Relaxed structures: Cs2HfBr5I

In Cs2HfBr5I, a fraction x of the Br atoms was replaced by Cl. Every composition used one cell of 9 atoms with 5 of these sites, and the atoms and the lattice relaxed.

Cs2HfBr5I (I4mm), relaxed in r2SCAN (VASP):
{"group": "I4mm", "cell": {"a": 7.888, "c": 11.108}, "sites": [["Br", "2a", 0, 0, 0.0434], ["Br", "8c", 0.2338, 0.2338, 0.8055], ["Cs", "4b", 0, 0.5, 0.0562], ["Hf", "2a", 0, 0, 0.8091], ["I", "2a", 0, 0, 0.5507]]}

Cs2HfBr5I (I4mm), relaxed in vdW-DF-cx (SIESTA):
{"group": "I4mm", "cell": {"a": 7.753, "c": 10.93}, "sites": [["Br", "2a", 0, 0, 0.952], ["Br", "8c", 0.2382, 0.2382, 0.1949], ["Cs", "4b", 0, 0.5, 0.4438], ["Hf", "2a", 0, 0, 0.1904], ["I", "2a", 0, 0, 0.4527]]}

Cs2HfBr4ClI (I4mm), relaxed in PBEsol (VASP):
{"group": "I4mm", "cell": {"a": 7.724, "c": 10.873}, "sites": [["Br", "8c", 0.2377, 0.2377, 0.8066], ["Cl", "2a", 0, 0, 0.0341], ["Cs", "4b", 0, 0.5, 0.0576], ["Hf", "2a", 0, 0, 0.8124], ["I", "2a", 0, 0, 0.5494]]}

Cs2HfBr4ClI (I4mm), relaxed in HSE06 (VASP):
{"group": "I4mm", "cell": {"a": 7.964, "c": 11.218}, "sites": [["Br", "8c", 0.2313, 0.2313, 0.1931], ["Cl", "2a", 0, 0, 0.9727], ["Cs", "4b", 0, 0.5, 0.4424], ["Hf", "2a", 0, 0, 0.1878], ["I", "2a", 0, 0, 0.4448]]}

Cs2HfBr4ClI (I4mm), relaxed in vdW-DF-cx (SIESTA):
{"group": "I4mm", "cell": {"a": 7.722, "c": 10.895}, "sites": [["Br", "8c", 0.2393, 0.2393, 0.1937], ["Cl", "2a", 0, 0, 0.9641], ["Cs", "4b", 0, 0.5, 0.4426], ["Hf", "2a", 0, 0, 0.1872], ["I", "2a", 0, 0, 0.4512]]}

Cs2HfBr2Cl3I (Fmm2), relaxed in PBEsol (VASP):
{"group": "Fmm2", "cell": {"a": 10.736, "b": 10.906, "c": 10.723}, "sites": [["Br", "8c", 0, 0.2388, 0.1941], ["Cl", "4a", 0, 0, 0.9623], ["Cl", "8d", 0.226, 0, 0.1928], ["Cs", "8b", 0.25, 0.25, 0.442], ["Hf", "4a", 0, 0, 0.1876], ["I", "4a", 0, 0, 0.4548]]}

Cs2HfBr2Cl3I (Fmm2), relaxed in HSE06 (VASP):
{"group": "Fmm2", "cell": {"a": 11.037, "b": 11.24, "c": 11.072}, "sites": [["Br", "8c", 0, 0.2327, 0.8065], ["Cl", "4a", 0, 0, 0.0308], ["Cl", "8d", 0.2202, 0, 0.8072], ["Cs", "8b", 0.25, 0.25, 0.058], ["Hf", "4a", 0, 0, 0.8122], ["I", "4a", 0, 0, 0.5512]]}

Cs2HfBr2Cl3I (Fmm2), relaxed in vdW-DF-cx (SIESTA):
{"group": "Fmm2", "cell": {"a": 10.747, "b": 10.901, "c": 10.738}, "sites": [["Br", "8c", 0, 0.2402, 0.1945], ["Cl", "4a", 0, 0, 0.9606], ["Cl", "8d", 0.2275, 0, 0.1928], ["Cs", "8b", 0.25, 0.25, 0.4421], ["Hf", "4a", 0, 0, 0.1874], ["I", "4a", 0, 0, 0.4556]]}

Cs2HfBrCl4I (I4mm), relaxed in PBEsol (VASP):
{"group": "I4mm", "cell": {"a": 7.639, "c": 10.448}, "sites": [["Br", "2a", 0, 0, 0.0573], ["Cl", "8c", 0.2251, 0.2251, 0.8049], ["Cs", "4b", 0, 0.5, 0.0584], ["Hf", "2a", 0, 0, 0.8088], ["I", "2a", 0, 0, 0.5353]]}

Cs2HfBrCl4I (I4mm), relaxed in HSE06 (VASP):
{"group": "I4mm", "cell": {"a": 7.848, "c": 10.832}, "sites": [["Br", "2a", 0, 0, 0.0494], ["Cl", "8c", 0.2196, 0.2196, 0.8051], ["Cs", "4b", 0, 0.5, 0.0583], ["Hf", "2a", 0, 0, 0.8087], ["I", "2a", 0, 0, 0.5426]]}

Cs2HfBrCl4I (I4mm), relaxed in vdW-DF-cx (SIESTA):
{"group": "I4mm", "cell": {"a": 7.671, "c": 10.374}, "sites": [["Br", "2a", 0, 0, 0.9393], ["Cl", "8c", 0.2259, 0.2259, 0.195], ["Cs", "4b", 0, 0.5, 0.4425], ["Hf", "2a", 0, 0, 0.1908], ["I", "2a", 0, 0, 0.4673]]}

Cs2HfCl5I (I4mm), relaxed in PBEsol (VASP):
{"group": "I4mm", "cell": {"a": 7.596, "c": 10.425}, "sites": [["Cl", "2a", 0, 0, 0.9559], ["Cl", "8c", 0.2266, 0.2266, 0.1938], ["Cs", "4b", 0, 0.5, 0.4401], ["Hf", "2a", 0, 0, 0.188], ["I", "2a", 0, 0, 0.463]]}

Cs2HfCl5I (I4mm), relaxed in HSE06 (VASP):
{"group": "I4mm", "cell": {"a": 7.804, "c": 10.778}, "sites": [["Cl", "2a", 0, 0, 0.037], ["Cl", "8c", 0.2211, 0.2211, 0.8064], ["Cs", "4b", 0, 0.5, 0.0598], ["Hf", "2a", 0, 0, 0.8119], ["I", "2a", 0, 0, 0.5434]]}

Cs2HfCl5I (I4mm), relaxed in vdW-DF-cx (SIESTA):
{"group": "I4mm", "cell": {"a": 7.619, "c": 10.38}, "sites": [["Cl", "2a", 0, 0, 0.9531], ["Cl", "8c", 0.2275, 0.2275, 0.1938], ["Cs", "4b", 0, 0.5, 0.4407], ["Hf", "2a", 0, 0, 0.1878], ["I", "2a", 0, 0, 0.4649]]}
